Relaxed structures: ScNiCu

Films of ScNiCu with (110) faces were cut to different thicknesses. Each has the bulk's composition, and bare surfaces. The in-plane lattice was held at the bulk's, and all atoms relaxed.

The (110) surface of ScNiCu (I4mm), 4.5 Å film, relaxed in r2SCAN:
6
Lattice="4.7474 0.0112 0 -2.169 3.975 0 0 0 15.2531" pbc="T T F"
Sc -1.08 1.99 6.264
Cu 1.389 3.337 6.727
Ni 1.071 0.584 6.859
Ni -0.014 2.572 8.394
Cu 2.473 1.35 8.526
Sc 0.005 0.003 8.989

The (110) surface of ScNiCu (I4mm), 4.5 Å film, relaxed in PBEsol:
6
Lattice="4.705 0.0011 0 -2.158 3.9549 0 0 0 15.2531" pbc="T T F"
Sc -1.077 1.979 6.268
Cu 1.372 3.315 6.724
Ni 1.06 0.578 6.853
Ni -0.02 2.556 8.4
Cu 2.451 1.337 8.529
Sc 0.002 0.001 8.985

The (110) surface of ScNiCu (I4mm), 6.8 Å film, relaxed in r2SCAN:
9
Lattice="4.7474 0.0112 0 -2.169 3.975 0 0 0 17.5061" pbc="T T F"
Sc 3.642 1.987 6.343
Cu 1.223 3.247 6.665
Ni 1.256 0.685 6.761
Sc 0.007 0.004 8.753
Cu 2.454 1.339 8.753
Ni 0.015 2.588 8.753
Ni 1.256 0.685 10.746
Cu 1.223 3.247 10.841
Sc 3.642 1.987 11.163

The (110) surface of ScNiCu (I4mm), 6.8 Å film, relaxed in PBEsol:
9
Lattice="4.705 0.0011 0 -2.158 3.9549 0 0 0 17.5061" pbc="T T F"
Sc 3.606 1.968 6.36
Cu 1.218 3.231 6.665
Ni 1.23 0.671 6.754
Sc 0.006 0.003 8.753
Cu 2.426 1.324 8.753
Ni 0.013 2.573 8.753
Ni 1.23 0.671 10.753
Cu 1.218 3.231 10.841
Sc 3.606 1.968 11.146

The (110) surface of ScNiCu (I4mm), 9.0 Å film, relaxed in r2SCAN:
12
Lattice="4.7474 0.0112 0 -2.169 3.975 0 0 0 19.7592" pbc="T T F"
Sc 3.649 1.991 6.336
Cu 1.268 3.271 6.611
Ni 1.228 0.67 6.742
Ni 0.065 2.615 8.641
Sc 0.001 0.001 8.768
Cu 2.381 1.299 8.751
Sc -1.084 1.988 10.991
Cu 1.297 3.287 11.008
Ni 1.149 0.627 11.118
Ni 0.143 2.657 13.017
Cu 2.352 1.284 13.149
Sc 2.564 3.978 13.423

The (110) surface of ScNiCu (I4mm), 9.0 Å film, relaxed in PBEsol:
12
Lattice="4.705 0.0011 0 -2.158 3.9549 0 0 0 19.7592" pbc="T T F"
Sc 3.612 1.971 6.356
Cu 1.259 3.253 6.617
Ni 1.209 0.66 6.748
Ni 0.057 2.597 8.644
Cu 2.357 1.286 8.761
Sc 2.546 3.956 8.775
Sc 3.625 1.978 10.984
Cu 1.278 3.263 10.998
Ni 1.136 0.62 11.115
Ni 0.13 2.637 13.011
Cu 2.338 1.276 13.142
Sc 2.533 3.949 13.403

The (110) surface of ScNiCu (I4mm), 11.3 Å film, relaxed in r2SCAN:
15
Lattice="4.7474 0.0112 0 -2.169 3.975 0 0 0 22.0123" pbc="T T F"
Sc 3.649 1.991 6.325
Cu 1.269 3.272 6.625
Ni 1.211 0.661 6.74
Ni 0.058 2.611 8.648
Cu 2.393 1.306 8.716
Sc 2.575 3.985 8.78
Ni 1.273 0.694 11.006
Sc -1.079 1.99 11.006
Cu 1.217 3.243 11.006
Sc 2.575 3.985 13.233
Cu 2.393 1.306 13.296
Ni 0.058 2.611 13.365
Ni 1.211 0.661 15.272
Cu 1.269 3.272 15.387
Sc 3.649 1.991 15.687

The (110) surface of ScNiCu (I4mm), 11.3 Å film, relaxed in PBEsol:
15
Lattice="4.705 0.0011 0 -2.158 3.9549 0 0 0 22.0123" pbc="T T F"
Sc 3.612 1.971 6.349
Cu 1.261 3.254 6.64
Ni 1.191 0.65 6.752
Cu 2.371 1.294 8.73
Ni 0.05 2.594 8.658
Sc 2.543 3.954 8.793
Ni 1.252 0.683 11.006
Sc -1.075 1.979 11.006
Cu 1.202 3.222 11.006
Sc 2.543 3.954 13.22
Cu 2.371 1.294 13.282
Ni 0.05 2.594 13.354
Ni 1.191 0.65 15.26
Cu 1.261 3.254 15.372
Sc 3.612 1.971 15.664
